Relaxed structures: W2Mo2S5Se3

In W2Mo2S5Se3, one W atom in 6 (site 1 of 2) was replaced by Nb or Sb. All runs used one cell of 36 atoms, in which the atoms and the lattice relaxed.

Nb substituting for W (site 1 of 2) in W2Mo2S5Se3 (P3m1), 1 in 6, spin-polarized, relaxed in PBE+D3(BJ) (VASP):
{"group": "P31m", "cell": {"a": 5.563, "c": 24.532}, "sites": [["Mo", "3c", 0, 0.6667, 0.1292], ["Mo", "3c", 0, 0.6668, 0.6251], ["Nb", "1a", 0, 0, 0.8765], ["S", "1a", 0, 0, 0.1914], ["S", "2b", "1/3", "2/3", 0.1914], ["S", "3c", 0, 0.6601, 0.9402], ["S", "3c", 0, 0.6602, 0.813], ["S", "3c", 0, 0.6667, 0.4351], ["S", "3c", 0, 0.6667, 0.3084], ["Se", "1a", 0, 0, 0.0593], ["Se", "1a", 0, 0, 0.5558], ["Se", "1a", 0, 0, 0.6944], ["Se", "2b", "1/3", "2/3", 0.0594], ["Se", "2b", "1/3", "2/3", 0.5558], ["Se", "2b", "1/3", "2/3", 0.6943], ["W", "1a", 0, 0, 0.3717], ["W", "2b", "1/3", "2/3", 0.3717], ["W", "2b", "1/3", "2/3", 0.8765]]}

Sb substituting for W (site 1 of 2) in W2Mo2S5Se3 (P3m1), 1 in 6, spin-polarized, relaxed in PBE+D3(BJ) (VASP):
{"group": "P31m", "cell": {"a": 5.631, "c": 24.487}, "sites": [["Mo", "3c", 0, 0.3332, 0.3754], ["Mo", "3c", 0, 0.3332, 0.8706], ["S", "1a", 0, 0, 0.8088], ["S", "2b", "1/3", "2/3", 0.8088], ["S", "3c", 0, 0.3333, 0.5651], ["S", "3c", 0, 0.3333, 0.691], ["S", "3c", 0, 0.3648, 0.0584], ["S", "3c", 0, 0.3654, 0.1885], ["Sb", "1a", 0, 0, 0.1237], ["Se", "1a", 0, 0, 0.3062], ["Se", "1a", 0, 0, 0.4442], ["Se", "1a", 0, 0, 0.9403], ["Se", "2b", "1/3", "2/3", 0.3067], ["Se", "2b", "1/3", "2/3", 0.4442], ["Se", "2b", "1/3", "2/3", 0.9398], ["W", "1a", 0, 0, 0.6281], ["W", "2b", "1/3", "2/3", 0.1234], ["W", "2b", "1/3", "2/3", 0.6281]]}
